Relaxed structures: Gd2TiN3

Biaxial strain was applied to Gd2TiN3 in the (100) plane. Positive strain is tensile. Indices refer to the conventional cell of the ordered crystal (Immm). The atoms and the rest of the lattice relaxed, so that the only stress is the imposed one.

Gd2TiN3 (Immm), -2% biaxial strain in the (100) plane, spin-polarized, relaxed in PBEsol (VASP):
{"group": "Immm", "cell": {"a": 3.302, "b": 4.622, "c": 9.799}, "sites": [["Gd", "4i", 0, 0, 0.1674], ["N", "2b", 0, 0.5, 0.5], ["N", "4j", 0, 0.5, 0.1451], ["Ti", "2c", 0, 0, 0.5]]}

Gd2TiN3 (Immm), -1% biaxial strain in the (100) plane, spin-polarized, relaxed in PBEsol (VASP):
{"group": "Immm", "cell": {"a": 3.28, "b": 4.669, "c": 9.899}, "sites": [["Gd", "4i", 0, 0, 0.167], ["N", "2b", 0, 0.5, 0.5], ["N", "4j", 0, 0.5, 0.145], ["Ti", "2c", 0, 0, 0.5]]}

Gd2TiN3 (Immm), +1% biaxial strain in the (100) plane, spin-polarized, relaxed in PBEsol (VASP):
{"group": "Immm", "cell": {"a": 3.241, "b": 4.764, "c": 10.099}, "sites": [["Gd", "4i", 0, 0, 0.1661], ["N", "2b", 0, 0.5, 0.5], ["N", "4j", 0, 0.5, 0.1445], ["Ti", "2c", 0, 0, 0.5]]}

Gd2TiN3 (Immm), +2% biaxial strain in the (100) plane, spin-polarized, relaxed in PBEsol (VASP):
{"group": "Immm", "cell": {"a": 3.223, "b": 4.811, "c": 10.199}, "sites": [["Gd", "4i", 0, 0, 0.1656], ["N", "2b", 0, 0.5, 0.5], ["N", "4j", 0, 0.5, 0.1442], ["Ti", "2c", 0, 0, 0.5]]}

Gd2TiN3 (Immm), +2% biaxial strain in the (100) plane, other dimensions held, spin-polarized, relaxed in PBEsol (VASP):
{"group": "Immm", "cell": {"a": 3.26, "b": 4.811, "c": 10.199}, "sites": [["Gd", "4i", 0, 0, 0.1655], ["N", "2b", 0, 0.5, 0.5], ["N", "4j", 0, 0.5, 0.1445], ["Ti", "2c", 0, 0, 0.5]]}
